Computed properties of ReRu2Sb (I4/mmm)

This crystal was built from MnRh2Sb (I4/mmm) by replacing Rh by Ru, then replacing Mn by Re.

The geometry is from PBEsol (our DFT code, 420 eV cutoff) under symmetry constraints. Values from the hybrid HSE06 (our DFT code), the machine-learned potential SevenNet-0 and the hybrid HISS (our DFT code) follow a separate relaxation.

Computing times, on virtual CPUs of a shared AMD EPYC server
Method | k-points | One run
PBEsol (our DFT code) | 15×15×15 | 66 s on 1 CPU
r2SCAN (our DFT code) | 15×15×15 | 45 s on 1 CPU
HISS (our DFT code) | 12×12×12 | 2 min on 12 CPUs
HSE06 (our DFT code) | 12×12×12 | 50 s on 12 CPUs
SevenNet-0 | n/a | under 1 s on 1 CPU
PBEsol+DMFT (w2dynamics) | 16×16×16 | not given
One run is the wall time to compute the 4-atom cell from scratch, at fixed geometry with those k-points, plus any analysis of its bands, orbitals and charges, which differs between methods. DMFT's k-points and times are for primitive cells, which can have fewer atoms, and one run covers its bands and all the iterations of its loop.

The cell's proportions changed by 22% as it relaxed. A machine-learned potential finds that this structure, once disturbed, distorts and gains at least 161 meV per atom. The Fermi velocity is from interpolated bands, which at times puts it 10 to 20% too low. HSE06 tends to make a metal's bands too wide and its moments too large, so a GGA is often nearer to measurement. HISS tends to make a metal's bands too wide and its moments too large, so a GGA is often nearer to measurement. HISS is a doubly range-separated hybrid on PBE, with exact exchange only at middle range. The density of states is a broadened average over interpolated bands, and can be 20% or more from the value at the Fermi level itself. The k-mesh alone changes the proportions of a cell here by 18.8%, so axial ratios and single lattice constants are uncertain by about that much.

Property | PBEsol | HSE06 | SevenNet-0 | HISS
Formation energy (eV/atom) | 0.396 | 0.363 | 0.341 | n/a
Volume per atom (Å³) | 15.29 | 15.22 | 16.02 | 15.07
Density of states at E_F (states/eV per atom) | 1.13 | 0.78 | n/a | 0.60
Highest phonon at Γ (cm⁻¹) | 247 | 249 | 117 | n/a
Mean Fermi velocity (10⁵ m/s) | 2.9 | 3.7 | n/a | 4.2

It has no band gap in PBEsol, and the states at the Fermi level are mainly Ru d and Re d. It has none in HISS or HSE06 either. Dynamical mean-field theory (PBEsol+DMFT in w2dynamics; U = 4.7 eV and J = 0.62 eV on Ru d; a static U of 2 eV on Sb p) describes the paramagnet at 600 K. Such results depend on U and J, and some true Mott insulators stay metals. The paramagnet is a Fermi liquid. It has a mass enhancement of 1.2 and no large unscreened d moment.

At 0 K, PBEsol finds it unstable against strain, though local-orbital LDA in the program SIESTA finds no imaginary vibration at the zone centre. In PBEsol it is unstable against its elements.

{"space_group": "I4/mmm (No. 139)", "abc_angstrom": [4.727, 4.727, 5.474], "angles": [90, 90, 90], "sites": [["Re", "2a", 0, 0, 0], ["Ru", "4d", 0, 0.5, 0.25], ["Sb", "2b", 0, 0, 0.5]]}